Orthorhombic SnGe3C6 from first principles

SnGe3C6 was modelled from SnGe3Si6 (Imm2; itself made from Si by substitution) by replacing Si by C.

Method
We optimised the atoms and lattice with plane-wave r2SCAN in VASP, keeping the symmetry. For comparison we relaxed it with the machine-learned potential PET-MAD-S 1.6.

Computing times, on virtual CPUs of a shared Intel Xeon server
Method | k-points | One run
r2SCAN (VASP) | 10×10×10 | 2.8 min on 6 CPUs
MS0 (VASP) | 10×10×10 | 4.2 min on 4 CPUs
HSE06 (VASP) | 5×5×5 | 27 min on 16 CPUs
PET-MAD-S 1.6 | n/a | under 1 s on 1 CPU
One run is the wall time to compute the 10-atom cell from scratch, at fixed geometry with those k-points, plus any analysis of its bands, orbitals and charges, which differs between methods.

An atom moved by 1.2 Å as the cell relaxed, so its bonds may not be those that it was built with. The cell's proportions changed by 47% as it relaxed. A machine-learned potential finds that this structure, once disturbed, distorts and gains at least 44 meV per atom. The formation energy's elemental references include diamond-cubic C. The density of states is a broadened average over interpolated bands, and can be 20% or more from the value at the Fermi level itself.

Structure
data_SnGe3C6
_symmetry_space_group_name_H-M 'Imm2'
_symmetry_Int_Tables_number 44
_cell_length_a 2.796
_cell_length_b 2.831
_cell_length_c 29.063
_cell_angle_alpha 90
_cell_angle_beta 90
_cell_angle_gamma 90
loop_
_atom_site_label
_atom_site_fract_x
_atom_site_fract_y
_atom_site_fract_z
C1 0.5 0 0.2226
C2 0 0 0.2507
C3 0 0.5 0.1624
C4 0 0 0.6913
C5 0.5 0 0.0727
C6 0 0 0.5468
Ge1 0 0.5 0.2982
Ge2 0 0 0.1186
Ge3 0.5 0 0.4945
Sn1 0 0 0.8922

Properties
Method | Formation energy (eV/atom) | Volume per atom (Å³) | Density of states at E_F (states/eV per atom)
r2SCAN | 0.777 | 11.50 | 0.13
PET-MAD-S 1.6 | 0.800 | 11.42 | n/a

It has no band gap in r2SCAN, and the states at the Fermi level are mainly C p and Ge p.

Stability
At 0 K, PET-MAD-S 1.6 finds a vibration that is very soft or unstable. In r2SCAN it is unstable against its elements.